HfVTi3S10 (P3m1)

HfVTi3S10 was modelled from HfVSn3S10 (P3m1; itself made from SnS2 by substitution) by replacing Sn by Ti.

VASP relaxed the cell in r2SCAN+D3(BJ), with PBE PAW potentials (S, Ti_sv, V_sv, Hf_pv), a 500 eV cutoff, Gaussian smearing of 0.1 eV. A copy was also relaxed with rev-vdW-DF2 (VASP).

Computing times, on virtual CPUs of a shared Intel Xeon server
Method | k-points | One run
r2SCAN+D3(BJ) (VASP) | 10×10×1 | not given
rev-vdW-DF2 (VASP) | 10×10×1 | not given
HSE06+D3(BJ) (VASP) | 6×6×1 | not given
PBEsol+DMFT (w2dynamics) | 12×12×1 | 6.7 min on 16 CPUs
One run is the wall time to compute the 15-atom cell from scratch, at fixed geometry with those k-points, plus any analysis of its bands, orbitals and charges, which differs between methods. DMFT's k-points and times are for primitive cells, which can have fewer atoms, and one run covers its bands and all the iterations of its loop.

r2SCAN+D3(BJ) tends to overstate a metal's moments. The formation energy's elemental references include the S8 molecule. The density of states is a broadened average over interpolated bands, and can be 20% or more from the value at the Fermi level itself. The spins were started parallel, and another order may lie lower. A review of the runs doubts the density of states from r2SCAN+D3(BJ) (VASP) and rev-vdW-DF2 (VASP), as the average over energy may be far from the value at the Fermi level itself, and can even change the other way.

The crystal is trigonal (P3m1). Its primitive cell in POSCAR format:
HfVTi3S10
1.0
3.4294 0 0
-1.7147 2.9699 0
0 0 28.4961
S V Ti Hf
10 1 3 1
Direct
0.3333 0.6667 0.0463
0.6667 0.3333 0.146
0.3333 0.6667 0.2439
0.6667 0.3333 0.3462
0.3333 0.6667 0.4526
0.6667 0.3333 0.555
0.3333 0.6667 0.6529
0.6667 0.3333 0.7539
0.3333 0.6667 0.8518
0.6667 0.3333 0.9515
0 0 0.9989
0 0 0.1949
0 0 0.6039
0 0 0.8029
0 0 0.3994

Property | Method and value
Formation energy (eV/atom) | r2SCAN+D3(BJ) gives −1.516, rev-vdW-DF2 gives −1.404
Spin moment per atom (μB) | r2SCAN+D3(BJ) gives 0.07, rev-vdW-DF2 gives 0.07
Volume per atom (Å³) | r2SCAN+D3(BJ) gives 19.35, rev-vdW-DF2 gives 19.02
Density of states within 0.4 eV of E_F (states/eV per atom) | r2SCAN+D3(BJ) gives 0.22, rev-vdW-DF2 gives 0.34

It has no band gap in r2SCAN+D3(BJ), and the states at the Fermi level are mainly V d and S p. Dynamical mean-field theory (PBEsol+DMFT in w2dynamics; U = 4.9 eV and J = 0.64 eV on V d; a static U of 3 eV on S p) describes the paramagnet at 600 K. Such results depend on U and J, and some true Mott insulators stay metals. The paramagnet is a Fermi liquid. It has a mass enhancement of 1.7 and unscreened d moments of up to 0.8 μB.